Relaxed structures: Pt3Al

In Pt3Al, every Al atom was replaced by Mg, Cd or Pb. Each began in the structure of Pt3Al, and the atoms and the lattice relaxed within its symmetry.

Pt3Al (Pm-3m), relaxed in rSCAN (GPAW):
{"group": "Pm-3m", "cell": {"a": 3.895}, "sites": [["Al", "1a", 0, 0, 0], ["Pt", "3c", 0, 0.5, 0.5]]}

Pt3Al (Pm-3m), relaxed in HISS+SOC (our DFT code):
{"group": "Pm-3m", "cell": {"a": 3.863}, "sites": [["Al", "1a", 0, 0, 0], ["Pt", "3c", 0, 0.5, 0.5]]}

Pt3Al (Pm-3m), relaxed in vdW-DF2 (SIESTA):
{"group": "Pm-3m", "cell": {"a": 4.05}, "sites": [["Al", "1a", 0, 0, 0], ["Pt", "3c", 0, 0.5, 0.5]]}

Pt3Mg (Pm-3m), relaxed in vdW-DF2 (SIESTA):
{"group": "Pm-3m", "cell": {"a": 4.091}, "sites": [["Mg", "1a", 0, 0, 0], ["Pt", "3c", 0, 0.5, 0.5]]}

Pt3Cd (Pm-3m), relaxed in OFR2 (VASP):
{"group": "Pm-3m", "cell": {"a": 3.99}, "sites": [["Cd", "1a", 0, 0, 0], ["Pt", "3c", 0, 0.5, 0.5]]}

Pt3Cd (Pm-3m), relaxed in vdW-DF2 (SIESTA):
{"group": "Pm-3m", "cell": {"a": 4.188}, "sites": [["Cd", "1a", 0, 0, 0], ["Pt", "3c", 0, 0.5, 0.5]]}

Pt3Pb (Pm-3m), relaxed in WC (GPAW):
{"group": "Pm-3m", "cell": {"a": 4.078}, "sites": [["Pb", "1a", 0, 0, 0], ["Pt", "3c", 0, 0.5, 0.5]]}

Pt3Pb (Pm-3m), relaxed in OFR2 (VASP):
{"group": "Pm-3m", "cell": {"a": 4.076}, "sites": [["Pb", "1a", 0, 0, 0], ["Pt", "3c", 0, 0.5, 0.5]]}

Pt3Pb (Pm-3m), relaxed in rSCAN (GPAW):
{"group": "Pm-3m", "cell": {"a": 4.095}, "sites": [["Pb", "1a", 0, 0, 0], ["Pt", "3c", 0, 0.5, 0.5]]}

Pt3Pb (Pm-3m), relaxed in HISS+SOC (our DFT code):
{"group": "Pm-3m", "cell": {"a": 4.057}, "sites": [["Pb", "1a", 0, 0, 0], ["Pt", "3c", 0, 0.5, 0.5]]}

Pt3Pb (Pm-3m), relaxed in vdW-DF2 (SIESTA):
{"group": "Pm-3m", "cell": {"a": 4.316}, "sites": [["Pb", "1a", 0, 0, 0], ["Pt", "3c", 0, 0.5, 0.5]]}

Pt3Pb (Pm-3m), held on the lattice of Pt3Al, relaxed in r2SCAN (our DFT code):
{"group": "Pm-3m", "cell": {"a": 3.889}, "sites": [["Pb", "1a", 0, 0, 0], ["Pt", "3c", 0, 0.5, 0.5]]}

Pt3Pb (Pm-3m), held on the lattice of Pt3Al, relaxed in PBEsol (our DFT code):
{"group": "Pm-3m", "cell": {"a": 3.874}, "sites": [["Pb", "1a", 0, 0, 0], ["Pt", "3c", 0, 0.5, 0.5]]}

Pt3Pb (Pm-3m), held on the lattice of Pt3Al, relaxed in OFR2 (VASP):
{"group": "Pm-3m", "cell": {"a": 3.878}, "sites": [["Pb", "1a", 0, 0, 0], ["Pt", "3c", 0, 0.5, 0.5]]}

Pt3Pb (Pm-3m), held on the lattice of Pt3Al, relaxed in rSCAN (GPAW):
{"group": "Pm-3m", "cell": {"a": 3.895}, "sites": [["Pb", "1a", 0, 0, 0], ["Pt", "3c", 0, 0.5, 0.5]]}

Pt3Pb (Pm-3m), held on the lattice of Pt3Al, relaxed in HSE06 (our DFT code):
{"group": "Pm-3m", "cell": {"a": 3.879}, "sites": [["Pb", "1a", 0, 0, 0], ["Pt", "3c", 0, 0.5, 0.5]]}

Pt3Pb (Pm-3m), held on the lattice of Pt3Al, relaxed in HISS+SOC (our DFT code):
{"group": "Pm-3m", "cell": {"a": 3.863}, "sites": [["Pb", "1a", 0, 0, 0], ["Pt", "3c", 0, 0.5, 0.5]]}

Pt3Pb (Pm-3m), held on the lattice of Pt3Al, relaxed in vdW-DF2 (SIESTA):
{"group": "Pm-3m", "cell": {"a": 4.05}, "sites": [["Pb", "1a", 0, 0, 0], ["Pt", "3c", 0, 0.5, 0.5]]}
